Crystal record: NbCo5Si4 (P4/mmm)

NbCo5Si4 was built from MoRu5Si4 (P4/mmm) by replacing Ru by Co, then replacing Mo by Nb.

Structure relaxed by PBEsol in the program VASP. Also run on that structure: the hybrid HSE06 (our DFT code).

Computing times, on virtual CPUs of a shared AMD EPYC server
Method | k-points | One run
PBEsol (VASP) | 11×11×2 | not given
mBEEF (VASP) | 11×11×2 | not given
r2SCAN (our DFT code) | 11×11×2 | 42 s on 1 CPU
HSE06 (our DFT code) | 10×10×2 | 40 s on 8 CPUs
PBEsol+DMFT (w2dynamics) | 12×12×2 | not given
One run is the wall time to compute the 10-atom cell from scratch, at fixed geometry with those k-points, plus any analysis of its bands, orbitals and charges, which differs between methods. DMFT's k-points and times are for primitive cells, which can have fewer atoms, and one run covers its bands and all the iterations of its loop.

The anisotropy is the energy with the spins across an axis, as a mean over such directions, less that with them along it. Here that axis is the crystal's main axis of symmetry. It is the spin-orbit part alone, with no dipolar or shape energy, for a perfectly ordered crystal at 0 K, from the magnetic force theorem on a finer k-mesh than the one listed (in the first method, 24×24×5). In tests on 17 metals, PBEsol gave the measured sign for 16, but came within a factor of two for only 10. HSE06 tends to make a metal's bands too wide and its moments too large, so a GGA is often nearer to measurement. The spins were started parallel, and another order may lie lower.

Formation energy (eV/atom): PBEsol gives −0.532
Spin moment per atom (μB): PBEsol gives 0.21, HSE06 gives 0.41
Volume per atom (Å³): PBEsol gives 11.00
Magnetocrystalline anisotropy (positive for an easy axis), in meV/atom: PBEsol gives −0.002

It has no band gap in PBEsol, and the states at the Fermi level are mainly Co d. It has none in HSE06 either. LDA in our DFT code disagrees on the spin moment per atom, giving 0.00 μB. Dynamical mean-field theory (PBEsol+DMFT in w2dynamics; U = 7.3 eV and J = 0.88 eV on Co d; U = 3 eV and J = 0.48 eV on Nb d) describes the paramagnet at 600 K. Such results depend on U and J. The paramagnet is a Fermi liquid. It has a mass enhancement of 1.5 and no large unscreened d moment.

At 0 K, PBEsol in our DFT code finds no imaginary vibration at the zone centre.

The crystal is tetragonal (P4/mmm). Its primitive cell in JSON:
{"lattice_angstrom": [[2.7437, 0.0, 0.0], [0.0, 2.7437, 0.0], [0.0, 0.0, 14.6145]], "species": ["Si", "Si", "Si", "Si", "Nb", "Co", "Co", "Co", "Co", "Co"], "fractional": [[0.0, 0.0, 0.2151], [0.0, 0.0, 0.7849], [0.0, 0.0, 0.4055], [0.0, 0.0, 0.5945], [0.0, 0.0, 0.0], [0.5, 0.5, 0.5], [0.5, 0.5, 0.1305], [0.5, 0.5, 0.8695], [0.5, 0.5, 0.3135], [0.5, 0.5, 0.6865]]}